Relaxed structures: W2B

One point defect at a time was put into W2B: W vacancy; H interstitial; N interstitial. The perfect cell has 24 atoms. Its lattice was held, and the atoms relaxed.

A neutral W vacancy in W2B (I4/mcm), 24-atom cell, relaxed in r2SCAN:
{"group": "Imm2", "cell": {"a": 7.864, "b": 9.517, "c": 7.864}, "sites": [["B", "8e", 0.2484, 0.3785, 0.7489], ["B", "8e", 0.2491, 0.1264, 0.75], ["W", "2a", 0, 0, 0.3277], ["W", "2a", 0, 0, 0.6727], ["W", "2b", 0, 0.5, 0.3415], ["W", "4c", 0.1683, 0, 0.9978], ["W", "4c", 0.1692, 0.5, 0.999], ["W", "4d", 0, 0.2519, 0.1711], ["W", "4d", 0, 0.2603, 0.8241], ["W", "8e", 0.1689, 0.2531, 0.5022]]}

A neutral H interstitial in W2B (I4/mcm), 24-atom cell, relaxed in r2SCAN:
{"group": "I-4m2", "cell": {"a": 7.864, "c": 9.517}, "sites": [["B", "8g", 0.2495, 0.2495, 0], ["B", "8h", 0.2491, 0.2509, 0.75], ["H", "2b", 0, 0, 0.5], ["W", "8i", 0, 0.1695, 0.875], ["W", "8i", 0, 0.1743, 0.3718], ["W", "8i", 0, 0.3307, 0.1249], ["W", "8i", 0, 0.3324, 0.625]]}

A neutral N interstitial in W2B (I4/mcm), 24-atom cell, relaxed in r2SCAN:
{"group": "I4/m", "cell": {"a": 7.864, "c": 9.517}, "sites": [["B", "4e", 0, 0, 0.1168], ["B", "4e", 0, 0, 0.3443], ["B", "8g", 0, 0.5, 0.1242], ["N", "2b", 0, 0, 0.5], ["W", "8h", 0.077, 0.7451, 0.5], ["W", "8h", 0.0857, 0.7485, 0], ["W", "16i", 0.0799, 0.2525, 0.2445]]}
